RbCd4Bi3 (P4/mmm)

This crystal was modelled from RbMg4Bi3 (P4/mmm) by replacing Mg by Cd.

How was it computed?
We optimised the atoms and lattice with plane-wave r2SCAN in VASP, keeping the symmetry. We then ran MN12-L (VASP) and all-electron WC (FLEUR) on the result. For comparison we relaxed it with PBEsol (GPAW).

Computing times, on virtual CPUs of a shared Intel Xeon server
Method | k-points | One run
r2SCAN (VASP) | 7×7×3 | not given
PBEsol (GPAW) | 7×7×3 | 2.2 min on 2 CPUs
WC (FLEUR) | 7×7×3 | not given
MN12-L (VASP) | 7×7×3 | not given
r2SCAN+D3(BJ) (VASP) | 7×7×3 | not given
HSE03 (VASP) | 4×4×2 | not given
HSE06 (VASP) | 8×8×4 | not given
One run is the wall time to compute the 8-atom cell from scratch, at fixed geometry with those k-points, plus any analysis of its bands, orbitals and charges, which differs between methods. HSE06 (VASP) takes its exact exchange from every second k-point along each axis.

A machine-learned potential finds that this structure, once disturbed, distorts and gains at least 11 meV per atom. In a related crystal, the density of states at E_F still moved on a denser k-mesh. MN12-L is a nonseparable meta-GGA of the Minnesota family, fitted to molecules and solids. The density of states is a broadened average over interpolated bands, and can be 20% or more from the value at the Fermi level itself.

Where are the atoms?
The crystal is tetragonal, P4/mmm (No. 123), with a = 4.826 Å, c = 11.464 Å. Its sites are Cd 4i (0, 1/2, 0.3310); Rb 1a (0, 0, 0); Bi 1b (0, 0, 1/2), 2h (1/2, 1/2, 0.1799).

What does the calculation predict?
Method | Formation energy (eV/atom) | Volume per atom (Å³) | Density of states at E_F (states/eV per atom)
r2SCAN | −0.172 | 33.38 | 0.12
PBEsol | −0.079 | 31.60 | 0.20
MN12-L | n/a | n/a | 0.19
WC | n/a | n/a | 0.19

It has no band gap in r2SCAN, and the states at the Fermi level are mainly Bi p. It has none in HSE06 either. The machine-learned potential SevenNet-l3i5 has no result, as it relaxes the crystal to another structure.